Relaxed structures: In7PAs4Sb2

One point defect at a time was put into In7PAs4Sb2: P-on-As antisite (site 3 of 4); As-on-Sb antisite (site 1 of 2); Sb vacancy (site 2 of 2). The perfect cell has 28 atoms. Its lattice was held, and the atoms relaxed.

A neutral P-on-As antisite (site 3 of 4) in In7PAs4Sb2 (P1), 28-atom cell, relaxed in r2SCAN:
28
Lattice="0.0001 -8.7767 -0.0004 -9.5469 -2.1941 -0.0014 4.0184 4.3878 -9.986" pbc="T T T"
Sb -5.476 2.19 -9.986
In -0.446 2.199 -8.758
In -0.467 -2.202 -8.747
As -1.949 -4.399 -8.458
As -1.935 0.007 -8.453
In -6.506 -6.584 -7.35
In -6.564 -2.195 -7.38
As 1.532 -2.207 -7.009
As 1.536 2.205 -7.004
In -3.056 -4.433 -6.025
In -3.053 0.043 -6.023
P -4.504 -6.583 -5.709
As -4.502 -2.194 -5.712
In 0.373 -6.582 -4.614
In 0.355 -2.195 -4.624
P -1.043 -4.397 -4.381
P -1.04 0.009 -4.372
In -5.641 -6.578 -3.39
In -5.678 -2.195 -3.341
As -7.107 -8.763 -2.936
As -7.119 -4.399 -2.942
In -1.948 -4.39 -1.989
In -1.948 0.004 -1.978
Sb -3.6 -6.58 -1.455
Sb -3.592 -2.195 -1.457
In -7.815 -8.772 -0.373
In -7.804 -4.395 -0.37
Sb -9.507 -6.58 -0.006

A neutral P-on-As antisite (site 3 of 4) in In7PAs4Sb2 (P1), 28-atom cell, relaxed in PBEsol:
28
Lattice="0.0007 -8.7346 0.0004 -9.5075 -2.1829 -0.0011 4.0016 4.3674 -9.9362" pbc="T T T"
In -0.461 -2.192 -8.7
In -0.44 2.189 -8.713
As -1.939 -4.378 -8.415
As -1.924 0.008 -8.409
In -6.473 -6.552 -7.313
In -6.535 -2.183 -7.343
As 1.531 -2.198 -6.97
As 1.534 2.196 -6.965
In -3.044 -4.413 -5.994
In -3.04 0.046 -5.991
P -4.482 -6.551 -5.68
As -4.48 -2.183 -5.684
In 0.368 -6.549 -4.587
In 0.348 -2.184 -4.598
P -1.039 -4.376 -4.362
P -1.036 0.01 -4.352
In -5.618 -6.544 -3.376
In -5.657 -2.183 -3.325
As -7.079 -8.717 -2.92
As -7.093 -4.377 -2.926
In -1.941 -4.369 -1.982
In -1.943 0.005 -1.971
Sb -3.588 -6.547 -1.446
Sb -3.579 -2.184 -1.45
In -7.782 -8.73 -0.368
In -7.771 -4.375 -0.365
Sb -9.471 -6.549 -0.007
Sb -9.457 -2.188 -0.003

A neutral As-on-Sb antisite (site 1 of 2) in In7PAs4Sb2 (P1), 28-atom cell, relaxed in r2SCAN:
28
Lattice="0.0001 -8.7767 -0.0004 -9.5469 -2.1941 -0.0014 4.0184 4.3878 -9.986" pbc="T T T"
In -0.464 -2.199 -8.764
In -0.507 2.197 -8.787
As -1.977 -4.37 -8.462
As -1.975 -0.021 -8.483
In -6.513 -2.19 -7.509
In 2.968 -4.394 -7.394
As 1.513 2.172 -7.058
As 1.54 -2.173 -7.04
In -3.013 -4.383 -5.994
In -3.019 -0.007 -6.028
As -4.511 -6.585 -5.715
As -4.531 -2.194 -5.72
In 0.41 -6.589 -4.629
In 0.396 -2.187 -4.631
P -1.013 0.003 -4.378
P -0.992 -4.39 -4.343
In -5.649 -6.571 -3.328
In -5.682 -2.204 -3.316
As -7.113 -8.758 -2.887
As -7.136 -4.404 -2.895
In -1.949 0.001 -1.995
In -1.822 -4.389 -1.899
Sb -3.558 -2.22 -1.461
Sb -3.552 -6.555 -1.447
In -7.909 -8.693 -0.334
In -7.912 -4.474 -0.341
As -9.49 -6.583 -0.003
Sb -9.513 -2.196 -0.01

A neutral As-on-Sb antisite (site 1 of 2) in In7PAs4Sb2 (P1), 28-atom cell, relaxed in PBEsol:
28
Lattice="0.0007 -8.7346 0.0004 -9.5075 -2.1829 -0.0011 4.0016 4.3674 -9.9362" pbc="T T T"
In -0.458 -2.189 -8.718
In -0.502 2.188 -8.744
As -1.967 -4.349 -8.419
As -1.964 -0.02 -8.441
In -6.484 -2.178 -7.472
In 2.956 -4.373 -7.358
As 1.537 -2.161 -7
As 1.508 2.161 -7.02
In -2.999 -4.362 -5.962
In -3.005 -0.006 -5.996
As -4.49 -6.553 -5.689
As -4.511 -2.183 -5.691
In 0.407 -6.557 -4.602
In 0.39 -2.176 -4.605
P -1.009 0.004 -4.358
P -0.987 -4.369 -4.324
In -5.626 -6.537 -3.313
In -5.659 -2.192 -3.298
As -7.084 -8.715 -2.869
As -7.109 -4.381 -2.878
In -1.946 0.003 -1.99
In -1.814 -4.368 -1.894
Sb -3.544 -2.211 -1.454
Sb -3.539 -6.52 -1.439
In -7.876 -8.652 -0.329
In -7.879 -4.452 -0.336
As -9.453 -6.552 -0.004
Sb -9.478 -2.185 -0.013

A neutral Sb vacancy (site 2 of 2) in In7PAs4Sb2 (P1), 28-atom cell, relaxed in r2SCAN:
27
Lattice="0.0001 -8.7767 -0.0004 -9.5469 -2.1941 -0.0014 4.0184 4.3878 -9.986" pbc="T T T"
In -0.407 2.164 -8.866
As -1.933 -4.417 -8.559
As -2.026 0.017 -8.576
In -0.601 -2.174 -8.392
In -6.529 -6.607 -7.399
In -6.501 -2.187 -7.421
As 1.532 2.179 -7.035
As 1.563 -2.198 -6.933
In -2.953 -4.38 -6.066
In -2.918 -0.009 -6.025
As -4.417 -6.586 -5.736
As -4.469 -2.19 -5.695
In 0.477 -6.539 -4.599
In 0.383 -2.236 -4.475
P -1.049 -4.439 -4.307
P -0.953 0.034 -4.305
In -5.643 -2.14 -3.258
In -5.172 -6.479 -3.162
As -6.929 -8.616 -2.914
As -6.985 -4.427 -2.903
In -2.45 -4.877 -2.101
In -2.22 -8.415 -2.016
Sb -3.447 -2.205 -1.518
In -8.041 -4.457 -0.467
In -7.874 -8.732 -0.425
Sb -0.224 -4.489 -0.16
Sb -0.051 -8.725 -0.087

A neutral Sb vacancy (site 2 of 2) in In7PAs4Sb2 (P1), 28-atom cell, relaxed in PBEsol:
27
Lattice="0.0007 -8.7346 0.0004 -9.5075 -2.1829 -0.0011 4.0016 4.3674 -9.9362" pbc="T T T"
In -0.395 2.155 -8.85
As -1.916 -4.398 -8.524
As -2.029 0.033 -8.542
In -0.601 -2.153 -8.357
In -6.52 -6.57 -7.353
In -6.472 -2.17 -7.377
As 1.519 2.168 -7.001
As 1.551 -2.176 -6.884
In -2.92 -4.348 -6.034
In -2.9 -0.012 -5.995
As -4.389 -6.546 -5.726
As -4.444 -2.178 -5.663
In 0.474 -6.502 -4.574
In 0.366 -2.228 -4.441
P -1.049 -4.423 -4.258
P -0.947 0.042 -4.276
In -5.209 -6.443 -3.188
In -5.585 -2.122 -3.226
As -6.9 -8.58 -2.891
As -6.96 -4.384 -2.884
In -2.458 -4.971 -2.09
In -2.181 -8.36 -1.996
Sb -3.366 -2.224 -1.523
In -8.022 -4.442 -0.46
In -7.842 -8.66 -0.409
Sb -0.26 -4.462 -0.17
Sb -0.044 -8.666 -0.073
